Sn3Ge8Si3 (Cm)

The starting structure is that of Ge (Fd-3m), with 3/14 of the Ge replaced by Si and 3/14 of the Ge replaced by Sn in one ordered arrangement.

Structure relaxed by PBE in the program GPAW. Relaxed separately: the machine-learned potential SevenNet-0.

Computing times, on virtual CPUs of a shared server
Method | k-points | One run
PBE (GPAW) | 8×8×3 | 3.2 min on 8 CPUs
SevenNet-0 | n/a | under 1 s on 1 CPU
One run is the wall time to compute the 14-atom cell from scratch, at fixed geometry with those k-points, plus any analysis of its bands, orbitals and charges, which differs between methods.

The density of states is a broadened average over interpolated bands, and can be 20% or more from the value at the Fermi level itself.

The crystal is monoclinic (Cm). Its primitive cell in extended XYZ format, in Å:
14
Lattice="0.7195 -2.0742 6.8545 0.7195 2.0742 6.8545 -12.5377 0 0" pbc="T T T"
Si -2.144 0 10.218
Si -6.122 0 4.406
Si -7.965 0 5.898
Ge -1.549 0 3.744
Ge -3.018 0 7.939
Ge -5.04 0 0.52
Ge -4.103 0 11.72
Ge -7.011 0 2.08
Ge -7.605 0 8.332
Ge -9.713 0 9.725
Ge -11.842 0 2.581
Sn -12.444 0 0.03
Sn -0.936 0 6.315
Sn -8.683 0 12.173

Formation energy (eV/atom): PBE gives 0.071, SevenNet-0 gives 0.047
Volume per atom (Å³): PBE gives 25.47, SevenNet-0 gives 25.29
Bulk modulus (GPa): SevenNet-0 gives 50
Density of states within 0.4 eV of E_F (states/eV per atom): PBE gives 0.08

It has no band gap in PBE.

At 0 K, SevenNet-0 finds no imaginary vibration in a supercell of 56 atoms. In PBE it is unstable against its elements.